Relaxed structures: CrCS

Films of CrCS with (100) faces were cut to different thicknesses. Each has the bulk's composition, and bare surfaces. Indices refer to the conventional cell of the ordered crystal (Pmn21). The in-plane lattice was held at the bulk's, and all atoms relaxed.

The (100) surface of CrCS (Pmn21), 4.3 Å film, relaxed in PBEsol (Quantum ESPRESSO) (doubtful):
9
Lattice="5.2159 0 0 0 4.2735 0 0 0 15.8892" pbc="T T F"
S 4.854 1.902 5.71
C 3.464 2.582 6.46
Cr 1.641 2.162 6.697
C 1.718 0.744 7.945
S 0.608 3.643 7.945
Cr 3.172 3.687 7.945
Cr 1.641 2.162 9.192
C 3.464 2.582 9.429
S 4.854 1.902 10.179

The (100) surface of CrCS (Pmn21), 5.8 Å film, relaxed in PBEsol (Quantum ESPRESSO) (doubtful):
12
Lattice="5.2159 0 0 0 4.2735 0 0 0 17.3337" pbc="T T F"
S 5.112 1.491 6.16
C 3.978 2.676 6.572
Cr 2.282 2.21 7.264
Cr 3.837 4.253 7.631
S 0.808 3.672 7.967
C 1.975 0.655 8.37
C 3.241 2.792 8.964
S 4.408 1.535 9.367
Cr 1.379 2.117 9.703
Cr 2.934 0.074 10.07
C 1.238 0.539 10.762
S 0.104 3.627 11.174
